Relaxed structures: Cd2Ge2AsP3

A uniaxial stress strained Cd2Ge2AsP3 along [100]. Positive strain is tensile. Indices refer to the conventional cell of the ordered crystal (C2). On the tetragonal axes of the simpler crystal in which As and P aren't told apart, [100] is of the type <101>. The atoms and the rest of the lattice relaxed, so that the only stress is the imposed one.

Cd2Ge2AsP3 (C2), relaxed in SG4 (VASP):
{"group": "C2", "cell": {"a": 12.302, "b": 5.747, "c": 5.794, "beta": 117.62}, "sites": [["As", "2b", 0, 0.8508, 0.5], ["Cd", "4c", 0.13, 0.1325, 0.3696], ["Ge", "4c", 0.1265, 0.6193, 0.881], ["P", "2a", 0, 0.4039, 0], ["P", "4c", 0.2492, 0.3709, 0.7826]]}

Cd2Ge2AsP3 (C2), relaxed in r2SCAN+rVV10 (our DFT code):
{"group": "C2", "cell": {"a": 12.308, "b": 5.773, "c": 5.815, "beta": 117.74}, "sites": [["As", "2b", 0, 0.848, 0.5], ["Cd", "4c", 0.1295, 0.1321, 0.3704], ["Ge", "4c", 0.1264, 0.6197, 0.8808], ["P", "2a", 0, 0.4056, 0], ["P", "4c", 0.2494, 0.3714, 0.7842]]}

Cd2Ge2AsP3 (C2), relaxed in vdW-DF-cx (SIESTA):
{"group": "C2", "cell": {"a": 12.466, "b": 5.798, "c": 5.839, "beta": 117.47}, "sites": [["As", "2b", 0, 0.8554, 0.5], ["Cd", "4c", 0.1302, 0.1328, 0.3698], ["Ge", "4c", 0.1261, 0.6193, 0.8801], ["P", "2a", 0, 0.3988, 0], ["P", "4c", 0.2494, 0.3708, 0.7781]]}

Cd2Ge2AsP3 (C2), -2% uniaxial strain along [100], relaxed in HSE06 (our DFT code):
{"group": "C2", "cell": {"a": 12.125, "b": 5.847, "c": 5.855, "beta": 117.68}, "sites": [["As", "2b", 0, 0.8444, 0.5], ["Cd", "4c", 0.1289, 0.1338, 0.3712], ["Ge", "4c", 0.1268, 0.6199, 0.8812], ["P", "2a", 0, 0.4059, 0], ["P", "4c", 0.2499, 0.8711, 0.2145]]}

Cd2Ge2AsP3 (C2), -2% uniaxial strain along [100], relaxed in PBEsol (our DFT code):
{"group": "C2", "cell": {"a": 12.104, "b": 5.8, "c": 5.809, "beta": 117.49}, "sites": [["As", "2b", 0, 0.8493, 0.5], ["Cd", "4c", 0.1295, 0.1341, 0.3707], ["Ge", "4c", 0.1266, 0.6198, 0.8808], ["P", "2a", 0, 0.4016, 0], ["P", "4c", 0.2499, 0.3706, 0.7815]]}

Cd2Ge2AsP3 (C2), -2% uniaxial strain along [100], relaxed in r2SCAN (our DFT code):
{"group": "C2", "cell": {"a": 12.113, "b": 5.846, "c": 5.855, "beta": 117.74}, "sites": [["As", "2b", 0, 0.8451, 0.5], ["Cd", "4c", 0.1291, 0.1338, 0.3712], ["Ge", "4c", 0.1267, 0.6199, 0.8809], ["P", "2a", 0, 0.4055, 0], ["P", "4c", 0.25, 0.871, 0.2148]]}

Cd2Ge2AsP3 (C2), -2% uniaxial strain along [100], relaxed in SG4 (VASP):
{"group": "C2", "cell": {"a": 12.056, "b": 5.801, "c": 5.816, "beta": 117.65}, "sites": [["As", "2b", 0, 0.8481, 0.5], ["Cd", "4c", 0.1297, 0.1344, 0.3708], ["Ge", "4c", 0.1267, 0.6196, 0.8812], ["P", "2a", 0, 0.4031, 0], ["P", "4c", 0.2499, 0.3705, 0.7833]]}

Cd2Ge2AsP3 (C2), -2% uniaxial strain along [100], relaxed in r2SCAN+rVV10 (our DFT code):
{"group": "C2", "cell": {"a": 12.063, "b": 5.826, "c": 5.837, "beta": 117.78}, "sites": [["As", "2b", 0, 0.8456, 0.5], ["Cd", "4c", 0.1292, 0.1338, 0.3713], ["Ge", "4c", 0.1267, 0.6199, 0.8808], ["P", "2a", 0, 0.405, 0], ["P", "4c", 0.25, 0.8709, 0.2151]]}

Cd2Ge2AsP3 (C2), -2% uniaxial strain along [100], relaxed in vdW-DF-cx (SIESTA):
{"group": "C2", "cell": {"a": 12.217, "b": 5.849, "c": 5.86, "beta": 117.49}, "sites": [["As", "2b", 0, 0.853, 0.5], ["Cd", "4c", 0.1299, 0.1345, 0.37], ["Ge", "4c", 0.1264, 0.6196, 0.8801], ["P", "2a", 0, 0.3987, 0], ["P", "4c", 0.2498, 0.37, 0.7785]]}

Cd2Ge2AsP3 (C2), -1% uniaxial strain along [100], relaxed in HSE06 (our DFT code):
{"group": "C2", "cell": {"a": 12.248, "b": 5.822, "c": 5.844, "beta": 117.66}, "sites": [["As", "2b", 0, 0.8456, 0.5], ["Cd", "4c", 0.129, 0.1329, 0.3708], ["Ge", "4c", 0.1267, 0.6198, 0.8812], ["P", "2a", 0, 0.4062, 0], ["P", "4c", 0.2498, 0.3714, 0.7852]]}

Cd2Ge2AsP3 (C2), -1% uniaxial strain along [100], relaxed in PBEsol (our DFT code):
{"group": "C2", "cell": {"a": 12.228, "b": 5.773, "c": 5.799, "beta": 117.49}, "sites": [["As", "2b", 0, 0.8506, 0.5], ["Cd", "4c", 0.1296, 0.1332, 0.3703], ["Ge", "4c", 0.1265, 0.6197, 0.8807], ["P", "2a", 0, 0.402, 0], ["P", "4c", 0.2496, 0.3708, 0.7812]]}

Cd2Ge2AsP3 (C2), -1% uniaxial strain along [100], relaxed in r2SCAN (our DFT code):
{"group": "C2", "cell": {"a": 12.237, "b": 5.82, "c": 5.844, "beta": 117.71}, "sites": [["As", "2b", 0, 0.8463, 0.5], ["Cd", "4c", 0.1292, 0.133, 0.3708], ["Ge", "4c", 0.1266, 0.6198, 0.8809], ["P", "2a", 0, 0.4057, 0], ["P", "4c", 0.2497, 0.3713, 0.7848]]}

Cd2Ge2AsP3 (C2), -1% uniaxial strain along [100], relaxed in SG4 (VASP):
{"group": "C2", "cell": {"a": 12.179, "b": 5.774, "c": 5.804, "beta": 117.62}, "sites": [["As", "2b", 0, 0.8494, 0.5], ["Cd", "4c", 0.1298, 0.1334, 0.3701], ["Ge", "4c", 0.1266, 0.6195, 0.8811], ["P", "2a", 0, 0.4035, 0], ["P", "4c", 0.2495, 0.3706, 0.7829]]}

Cd2Ge2AsP3 (C2), -1% uniaxial strain along [100], relaxed in r2SCAN+rVV10 (our DFT code):
{"group": "C2", "cell": {"a": 12.185, "b": 5.8, "c": 5.825, "beta": 117.74}, "sites": [["As", "2b", 0, 0.8468, 0.5], ["Cd", "4c", 0.1293, 0.133, 0.3708], ["Ge", "4c", 0.1266, 0.6198, 0.8808], ["P", "2a", 0, 0.4053, 0], ["P", "4c", 0.2497, 0.3712, 0.7845]]}

Cd2Ge2AsP3 (C2), -1% uniaxial strain along [100], relaxed in vdW-DF-cx (SIESTA):
{"group": "C2", "cell": {"a": 12.341, "b": 5.824, "c": 5.848, "beta": 117.46}, "sites": [["As", "2b", 0, 0.8542, 0.5], ["Cd", "4c", 0.1301, 0.1336, 0.3699], ["Ge", "4c", 0.1262, 0.6195, 0.8801], ["P", "2a", 0, 0.3987, 0], ["P", "4c", 0.2496, 0.3704, 0.7783]]}

Cd2Ge2AsP3 (C2), +1% uniaxial strain along [100], relaxed in HSE06 (our DFT code):
{"group": "C2", "cell": {"a": 12.495, "b": 5.771, "c": 5.829, "beta": 117.71}, "sites": [["As", "2b", 0, 0.8478, 0.5], ["Cd", "4c", 0.1292, 0.1312, 0.3701], ["Ge", "4c", 0.1265, 0.6195, 0.8812], ["P", "2a", 0, 0.4067, 0], ["P", "4c", 0.2493, 0.3721, 0.7847]]}

Cd2Ge2AsP3 (C2), +1% uniaxial strain along [100], relaxed in PBEsol (our DFT code):
{"group": "C2", "cell": {"a": 12.475, "b": 5.721, "c": 5.783, "beta": 117.55}, "sites": [["As", "2b", 0, 0.8531, 0.5], ["Cd", "4c", 0.1299, 0.1314, 0.3695], ["Ge", "4c", 0.1263, 0.6193, 0.8807], ["P", "2a", 0, 0.4026, 0], ["P", "4c", 0.2491, 0.3715, 0.7808]]}

Cd2Ge2AsP3 (C2), +1% uniaxial strain along [100], relaxed in r2SCAN (our DFT code):
{"group": "C2", "cell": {"a": 12.483, "b": 5.769, "c": 5.827, "beta": 117.74}, "sites": [["As", "2b", 0, 0.8487, 0.5], ["Cd", "4c", 0.1295, 0.1312, 0.37], ["Ge", "4c", 0.1264, 0.6195, 0.881], ["P", "2a", 0, 0.4062, 0], ["P", "4c", 0.2493, 0.3719, 0.7843]]}

Cd2Ge2AsP3 (C2), +1% uniaxial strain along [100], relaxed in SG4 (VASP):
{"group": "C2", "cell": {"a": 12.424, "b": 5.721, "c": 5.787, "beta": 117.65}, "sites": [["As", "2b", 0, 0.8521, 0.5], ["Cd", "4c", 0.1301, 0.1315, 0.3692], ["Ge", "4c", 0.1263, 0.6192, 0.881], ["P", "2a", 0, 0.4043, 0], ["P", "4c", 0.249, 0.3711, 0.7824]]}

Cd2Ge2AsP3 (C2), +1% uniaxial strain along [100], relaxed in r2SCAN+rVV10 (our DFT code):
{"group": "C2", "cell": {"a": 12.431, "b": 5.747, "c": 5.807, "beta": 117.76}, "sites": [["As", "2b", 0, 0.8493, 0.5], ["Cd", "4c", 0.1296, 0.1311, 0.37], ["Ge", "4c", 0.1263, 0.6195, 0.8808], ["P", "2a", 0, 0.4059, 0], ["P", "4c", 0.2492, 0.3718, 0.7839]]}

Cd2Ge2AsP3 (C2), +1% uniaxial strain along [100], relaxed in vdW-DF-cx (SIESTA):
{"group": "C2", "cell": {"a": 12.591, "b": 5.771, "c": 5.83, "beta": 117.49}, "sites": [["As", "2b", 0, 0.8568, 0.5], ["Cd", "4c", 0.1304, 0.1318, 0.3693], ["Ge", "4c", 0.126, 0.6192, 0.8801], ["P", "2a", 0, 0.399, 0], ["P", "4c", 0.2492, 0.3711, 0.7778]]}

Cd2Ge2AsP3 (C2), +2% uniaxial strain along [100], relaxed in HSE06 (our DFT code):
{"group": "C2", "cell": {"a": 12.567, "b": 5.747, "c": 5.824, "beta": 117.32}, "sites": [["As", "2a", 0, 0.401, 0], ["Cd", "4c", 0.1293, 0.1197, 0.3888], ["Ge", "4c", 0.1264, 0.6307, 0.8716], ["P", "2b", 0, 0.843, 0.5], ["P", "4c", 0.2491, 0.8776, 0.2137]]}

Cd2Ge2AsP3 (C2), +2% uniaxial strain along [100], relaxed in PBEsol (our DFT code):
{"group": "C2", "cell": {"a": 12.542, "b": 5.695, "c": 5.779, "beta": 117.12}, "sites": [["As", "2a", 0, 0.3957, 0], ["Cd", "4c", 0.13, 0.1195, 0.3907], ["Ge", "4c", 0.1262, 0.6309, 0.8716], ["P", "2b", 0, 0.8472, 0.5], ["P", "4c", 0.249, 0.8781, 0.2173]]}

Cd2Ge2AsP3 (C2), +2% uniaxial strain along [100], relaxed in r2SCAN (our DFT code):
{"group": "C2", "cell": {"a": 12.555, "b": 5.743, "c": 5.822, "beta": 117.34}, "sites": [["As", "2a", 0, 0.4002, 0], ["Cd", "4c", 0.1296, 0.1196, 0.3894], ["Ge", "4c", 0.1263, 0.6307, 0.8716], ["P", "2b", 0, 0.8436, 0.5], ["P", "4c", 0.2491, 0.8778, 0.2141]]}

Cd2Ge2AsP3 (C2), +2% uniaxial strain along [100], relaxed in SG4 (VASP):
{"group": "C2", "cell": {"a": 12.499, "b": 5.694, "c": 5.782, "beta": 117.28}, "sites": [["As", "2a", 0, 0.3965, 0], ["Cd", "4c", 0.1303, 0.1195, 0.3917], ["Ge", "4c", 0.1262, 0.631, 0.8715], ["P", "2b", 0, 0.8454, 0.5], ["P", "4c", 0.2488, 0.8785, 0.2153]]}

Cd2Ge2AsP3 (C2), +2% uniaxial strain along [100], relaxed in r2SCAN+rVV10 (our DFT code):
{"group": "C2", "cell": {"a": 12.503, "b": 5.721, "c": 5.801, "beta": 117.36}, "sites": [["As", "2a", 0, 0.3995, 0], ["Cd", "4c", 0.1297, 0.1198, 0.3897], ["Ge", "4c", 0.1262, 0.6307, 0.8716], ["P", "2b", 0, 0.8439, 0.5], ["P", "4c", 0.249, 0.8779, 0.2143]]}

Cd2Ge2AsP3 (C2), +2% uniaxial strain along [100], relaxed in vdW-DF-cx (SIESTA):
{"group": "C2", "cell": {"a": 12.663, "b": 5.744, "c": 5.827, "beta": 117.1}, "sites": [["As", "2a", 0, 0.3922, 0], ["Cd", "4c", 0.1304, 0.1189, 0.3915], ["Ge", "4c", 0.1259, 0.6311, 0.8716], ["P", "2b", 0, 0.851, 0.5], ["P", "4c", 0.2491, 0.8783, 0.2206]]}

Cd2Ge2AsP3 (C2), +2% uniaxial strain along [100], other dimensions held, relaxed in HSE06 (our DFT code):
{"group": "C2", "cell": {"a": 12.535, "b": 5.797, "c": 5.861, "beta": 117.41}, "sites": [["As", "2a", 0, 0.4016, 0], ["Cd", "4c", 0.1291, 0.12, 0.3886], ["Ge", "4c", 0.1265, 0.6308, 0.8716], ["P", "2b", 0, 0.8422, 0.5], ["P", "4c", 0.2491, 0.8773, 0.2134]]}

Cd2Ge2AsP3 (C2), +2% uniaxial strain along [100], other dimensions held, relaxed in PBEsol (our DFT code):
{"group": "C2", "cell": {"a": 12.511, "b": 5.747, "c": 5.815, "beta": 117.21}, "sites": [["As", "2a", 0, 0.3963, 0], ["Cd", "4c", 0.1298, 0.1199, 0.3905], ["Ge", "4c", 0.1263, 0.631, 0.8716], ["P", "2b", 0, 0.8464, 0.5], ["P", "4c", 0.2489, 0.8778, 0.2171]]}

Cd2Ge2AsP3 (C2), +2% uniaxial strain along [100], other dimensions held, relaxed in r2SCAN (our DFT code):
{"group": "C2", "cell": {"a": 12.521, "b": 5.794, "c": 5.86, "beta": 117.43}, "sites": [["As", "2a", 0, 0.4007, 0], ["Cd", "4c", 0.1294, 0.12, 0.3892], ["Ge", "4c", 0.1264, 0.6308, 0.8716], ["P", "2b", 0, 0.8427, 0.5], ["P", "4c", 0.249, 0.8774, 0.2137]]}

Cd2Ge2AsP3 (C2), +2% uniaxial strain along [100], other dimensions held, relaxed in SG4 (VASP):
{"group": "C2", "cell": {"a": 12.466, "b": 5.747, "c": 5.819, "beta": 117.38}, "sites": [["As", "2a", 0, 0.3972, 0], ["Cd", "4c", 0.13, 0.1199, 0.3913], ["Ge", "4c", 0.1263, 0.6311, 0.8714], ["P", "2b", 0, 0.8445, 0.5], ["P", "4c", 0.2487, 0.8781, 0.2151]]}

Cd2Ge2AsP3 (C2), +2% uniaxial strain along [100], other dimensions held, relaxed in r2SCAN+rVV10 (our DFT code):
{"group": "C2", "cell": {"a": 12.468, "b": 5.773, "c": 5.839, "beta": 117.45}, "sites": [["As", "2a", 0, 0.4001, 0], ["Cd", "4c", 0.1295, 0.1202, 0.3895], ["Ge", "4c", 0.1263, 0.6307, 0.8716], ["P", "2b", 0, 0.843, 0.5], ["P", "4c", 0.2489, 0.8775, 0.2139]]}

Cd2Ge2AsP3 (C2), +2% uniaxial strain along [100], other dimensions held, relaxed in vdW-DF-cx (SIESTA):
{"group": "C2", "cell": {"a": 12.629, "b": 5.798, "c": 5.864, "beta": 117.19}, "sites": [["As", "2a", 0, 0.3926, 0], ["Cd", "4c", 0.1301, 0.1195, 0.3911], ["Ge", "4c", 0.1261, 0.6311, 0.8718], ["P", "2b", 0, 0.85, 0.5], ["P", "4c", 0.249, 0.878, 0.2205]]}
